Relaxed structures: Hf3N4

Films of Hf3N4 with (11-20) faces were cut to different thicknesses. Each has the bulk's composition, and bare surfaces. The in-plane lattice was held at the bulk's, and all atoms relaxed.

Hf3N4 (R-3m), relaxed in r2SCAN+D3(BJ):
{"group": "R-3m", "cell": {"a": 3.387, "c": 25.119}, "sites": [["Hf", "3a", 0, 0, 0], ["Hf", "6c", 0, 0, 0.222], ["N", "6c", 0, 0, 0.1322], ["N", "6c", 0, 0, 0.3782]]}

The (11-20) surface of Hf3N4 (R-3m), 5.1 Å film, relaxed in HSE06:
21
Lattice="8.6254 0.0128 0 -1.3457 5.7263 0 0 0 16.3846" pbc="T T F"
N 4.769 2.193 6.284
N 2.51 3.546 6.284
Hf 2.85 1.574 6.409
Hf 4.429 4.165 6.409
N 7.223 0.828 6.725
Hf -0.673 2.863 6.706
N 0.056 4.911 6.725
Hf 0 0 8.192
N 3.356 0.902 8.192
Hf 5.618 1.309 8.192
N 0.621 2.295 8.192
N 6.659 3.444 8.192
Hf 1.662 4.43 8.192
N 3.924 4.837 8.192
N 7.223 0.828 9.66
Hf -0.673 2.863 9.678
N 0.056 4.911 9.66
Hf 2.85 1.574 9.975
Hf 4.429 4.165 9.975
N 4.769 2.193 10.1
N 2.51 3.546 10.1

The (11-20) surface of Hf3N4 (R-3m), 5.1 Å film, relaxed in PBEsol:
21
Lattice="8.5417 0 0 -1.3411 5.7068 0 0 0 16.3846" pbc="T T F"
N 4.723 2.171 6.295
N 2.477 3.535 6.295
Hf 2.795 1.556 6.414
Hf 4.405 4.151 6.414
N 7.149 0.805 6.724
Hf -0.671 2.853 6.702
N 0.052 4.901 6.724
Hf 0 0 8.192
N 3.319 0.892 8.192
Hf 5.549 1.299 8.192
N 0.623 2.28 8.192
N 6.578 3.427 8.192
Hf 1.652 4.407 8.192
N 3.882 4.815 8.192
N 7.149 0.805 9.661
Hf -0.671 2.853 9.682
N 0.052 4.901 9.661
Hf 2.795 1.556 9.97
Hf 4.405 4.151 9.97
N 4.723 2.171 10.09
N 2.477 3.535 10.09

The (11-20) surface of Hf3N4 (R-3m), 5.1 Å film, relaxed in r2SCAN:
21
Lattice="8.6384 0.0167 0 -1.3451 5.724 0 0 0 16.3846" pbc="T T F"
N 4.777 2.193 6.287
N 2.516 3.547 6.287
Hf 2.855 1.572 6.405
Hf 4.439 4.168 6.405
N 7.232 0.827 6.728
Hf -0.673 2.862 6.704
N 0.061 4.913 6.728
Hf 0 0 8.192
N 3.357 0.906 8.192
Hf 5.629 1.308 8.192
N 0.621 2.294 8.192
N 6.672 3.447 8.192
Hf 1.665 4.433 8.192
N 3.936 4.835 8.192
N 7.232 0.827 9.656
Hf -0.673 2.862 9.68
N 0.061 4.913 9.656
Hf 2.855 1.572 9.98
Hf 4.439 4.168 9.98
N 4.777 2.193 10.097
N 2.516 3.547 10.097

The (11-20) surface of Hf3N4 (R-3m), 5.1 Å film, relaxed in r2SCAN+D3(BJ):
21
Lattice="8.5983 0.0118 0 -1.3421 5.711 0 0 0 16.3846" pbc="T T F"
N 4.757 2.184 6.283
N 2.499 3.539 6.283
Hf 2.833 1.563 6.404
Hf 4.423 4.16 6.404
N 7.196 0.814 6.725
Hf -0.671 2.856 6.702
N 0.06 4.909 6.725
Hf 0 0 8.192
N 3.341 0.906 8.192
Hf 5.595 1.303 8.192
N 0.621 2.287 8.192
N 6.635 3.435 8.192
Hf 1.662 4.419 8.192
N 3.915 4.817 8.192
N 7.196 0.814 9.66
Hf -0.671 2.856 9.683
N 0.06 4.909 9.66
Hf 2.833 1.563 9.981
Hf 4.423 4.16 9.981
N 4.757 2.184 10.101
N 2.499 3.539 10.101

The (11-20) surface of Hf3N4 (R-3m), 6.8 Å film, relaxed in HSE06:
28
Lattice="8.6254 0.0128 0 -1.3457 5.7263 0 0 0 18.0769" pbc="T T F"
N 4.699 2.099 6.28
N 2.581 3.64 6.28
Hf 2.739 1.607 6.462
Hf 4.541 4.132 6.462
N 7.248 0.842 6.745
N 0.032 4.897 6.745
Hf -0.673 2.863 6.864
Hf 0 0 8.009
Hf 5.469 1.284 8.08
Hf 1.811 4.455 8.08
N 3.261 0.828 8.173
N 0.722 2.23 8.177
N 6.558 3.509 8.177
N 4.019 4.911 8.173
N 7.231 0.646 9.9
N 4.692 2.048 9.904
N 2.588 3.691 9.904
N 0.049 5.093 9.9
Hf 2.484 1.592 9.997
Hf 4.796 4.147 9.997
Hf -0.673 2.863 10.068
Hf 0 0 11.213
N 0.705 2.034 11.331
N 6.575 3.705 11.331
Hf 5.213 1.269 11.615
Hf 2.066 4.47 11.615
N 3.253 0.776 11.797
N 4.026 4.963 11.797

The (11-20) surface of Hf3N4 (R-3m), 6.8 Å film, relaxed in PBEsol:
28
Lattice="8.5417 0 0 -1.3411 5.7068 0 0 0 18.0769" pbc="T T F"
N 4.656 2.083 6.287
N 2.545 3.623 6.287
Hf 2.692 1.59 6.468
Hf 4.508 4.117 6.468
N 7.174 0.822 6.744
N 0.027 4.884 6.744
Hf -0.671 2.853 6.861
Hf 0 0 8.02
Hf 5.418 1.274 8.083
Hf 1.783 4.432 8.083
N 3.228 0.82 8.18
N 0.718 2.221 8.185
N 6.482 3.486 8.185
N 3.972 4.887 8.18
N 7.153 0.632 9.891
N 4.643 2.034 9.897
N 2.558 3.673 9.897
N 0.048 5.075 9.891
Hf 2.453 1.579 9.994
Hf 4.747 4.128 9.994
Hf -0.671 2.853 10.056
Hf 0 0 11.216
N 0.697 2.031 11.333
N 6.503 3.676 11.333
Hf 5.179 1.264 11.609
Hf 2.022 4.443 11.609
N 3.215 0.77 11.79
N 3.985 4.937 11.79

The (11-20) surface of Hf3N4 (R-3m), 6.8 Å film, relaxed in r2SCAN:
28
Lattice="8.6384 0.0167 0 -1.3451 5.724 0 0 0 18.0769" pbc="T T F"
N 4.704 2.097 6.283
N 2.59 3.644 6.283
Hf 2.739 1.606 6.462
Hf 4.554 4.135 6.462
N 7.256 0.841 6.747
N 0.037 4.9 6.747
Hf -0.673 2.862 6.861
Hf 0 0 8.006
Hf 5.479 1.285 8.076
Hf 1.814 4.455 8.076
N 3.263 0.829 8.176
N 0.723 2.229 8.173
N 6.57 3.512 8.173
N 4.03 4.911 8.176
N 7.243 0.65 9.903
N 4.703 2.049 9.901
N 2.591 3.691 9.901
N 0.05 5.091 9.903
Hf 2.487 1.593 10.001
Hf 4.806 4.147 10.001
Hf -0.673 2.862 10.071
Hf 0 0 11.216
N 0.71 2.038 11.33
N 6.584 3.703 11.33
Hf 5.227 1.273 11.615
Hf 2.066 4.468 11.615
N 3.262 0.782 11.794
N 4.031 4.959 11.794

The (11-20) surface of Hf3N4 (R-3m), 6.8 Å film, relaxed in r2SCAN+D3(BJ):
28
Lattice="8.5983 0.0118 0 -1.3421 5.711 0 0 0 18.0769" pbc="T T F"
N 4.685 2.089 6.278
N 2.571 3.634 6.278
Hf 2.72 1.596 6.458
Hf 4.536 4.127 6.458
N 7.222 0.829 6.743
N 0.034 4.894 6.743
Hf -0.671 2.856 6.856
Hf 0 0 8.01
Hf 5.451 1.281 8.076
Hf 1.805 4.441 8.076
N 3.248 0.828 8.174
N 0.72 2.225 8.174
N 6.536 3.498 8.174
N 4.009 4.895 8.174
N 7.207 0.643 9.903
N 4.68 2.04 9.903
N 2.577 3.683 9.903
N 0.049 5.08 9.903
Hf 2.477 1.586 10
Hf 4.78 4.137 10
Hf -0.671 2.856 10.067
Hf 0 0 11.221
N 0.706 2.038 11.334
N 6.551 3.685 11.334
Hf 5.207 1.272 11.619
Hf 2.049 4.451 11.619
N 3.242 0.778 11.799
N 4.014 4.945 11.799

The (11-20) surface of Hf3N4 (R-3m), 8.5 Å film, relaxed in r2SCAN+D3(BJ):
35
Lattice="8.5983 0.0118 0 -1.3421 5.711 0 0 0 19.7692" pbc="T T F"
N 4.744 2.153 6.249
N 2.512 3.57 6.249
Hf 2.8 1.567 6.364
Hf 4.456 4.156 6.364
N 7.247 0.838 6.761
Hf -0.671 2.856 6.839
N 0.01 4.885 6.761
Hf 0 0 8.126
N 3.281 0.845 8.102
Hf 5.494 1.282 8.109
Hf 1.762 4.441 8.109
N 3.975 4.878 8.102
N 0.667 2.232 8.252
N 6.589 3.491 8.252
N 7.183 0.681 9.885
Hf 2.554 1.615 9.885
N 4.701 2.075 9.885
Hf -0.671 2.856 9.885
N 2.555 3.648 9.885
Hf 4.702 4.108 9.885
N 0.073 5.042 9.885
N 0.667 2.232 11.517
N 6.589 3.491 11.517
Hf 0 0 11.643
N 3.281 0.845 11.667
Hf 5.494 1.282 11.66
Hf 1.762 4.441 11.66
N 3.975 4.878 11.667
Hf -0.671 2.856 12.93
N 7.247 0.838 13.008
N 0.01 4.885 13.008
Hf 2.8 1.567 13.405
Hf 4.456 4.156 13.405
N 4.744 2.153 13.52
N 2.512 3.57 13.52
